La4In5Se13 (Pbam)

La4In5Se13 was built from La4In5S13 (Pbam) by replacing S by Se.

r2SCAN: meta-GGA DFT (our DFT code), gave the structure
PBEsol: plane-wave DFT (our DFT code), relaxed for itself
SevenNet-0: machine-learned potential, relaxed for itself

Computing times, on virtual CPUs of a shared AMD EPYC server
Method | k-points | One run
r2SCAN (our DFT code) | 3×2×9 | 2.1 min on 8 CPUs
PBEsol (our DFT code) | 3×2×9 | 2.9 min on 8 CPUs
v2-sregTM (VASP) | 3×2×9 | not given
r2SCAN+D4 (our DFT code) | 3×2×9 | 87 s on 8 CPUs
SevenNet-0 | n/a | under 1 s on 1 CPU
One run is the wall time to compute the 44-atom cell from scratch, at fixed geometry with those k-points, plus any analysis of its bands, orbitals and charges, which differs between methods.

The density of states is a broadened average over interpolated bands, and can be 20% or more from the value at the Fermi level itself.

Orthorhombic, Pbam (No. 55), with a = 12.581 Å, b = 22.752 Å, c = 4.178 Å
Se 2c (0, 1/2, 0), 4h (0.1644, 0.3893, 1/2), 4h (0.0016, 0.0906, 1/2), 4g (0.2034, 0.0209, 0), 4g (0.3346, 0.2638, 0), 4h (0.3495, 0.1332, 1/2), 4h (0.0843, 0.2397, 1/2)
In 4h (0.3459, 0.3323, 1/2), 4h (0.3460, 0.0090, 1/2), 2a (0, 0, 0)
La 4g (0.0225, 0.3314, 0), 4g (0.1685, 0.1569, 0)

At 0 K, PBEsol finds a vibration that is very soft or unstable.

Formation energy (eV/atom): r2SCAN gives −1.425, PBEsol gives −1.189, SevenNet-0 gives −1.208
Volume per atom (Å³): r2SCAN gives 27.18, PBEsol gives 26.31, SevenNet-0 gives 27.81
Bulk modulus (GPa): r2SCAN gives 60, PBEsol gives 61, SevenNet-0 gives 50
Density of states within 0.4 eV of E_F (states/eV per atom): r2SCAN gives 0.14, PBEsol gives 0.16
Shear modulus (GPa): r2SCAN gives 24, PBEsol gives 22, SevenNet-0 gives 16
Debye temperature from elasticity (K): r2SCAN gives 222, PBEsol gives 214, SevenNet-0 gives 185
Highest phonon at Γ (cm⁻¹): PBEsol gives 232, SevenNet-0 gives 190

It has no band gap in r2SCAN, and the states at the Fermi level are mainly In s and Se p.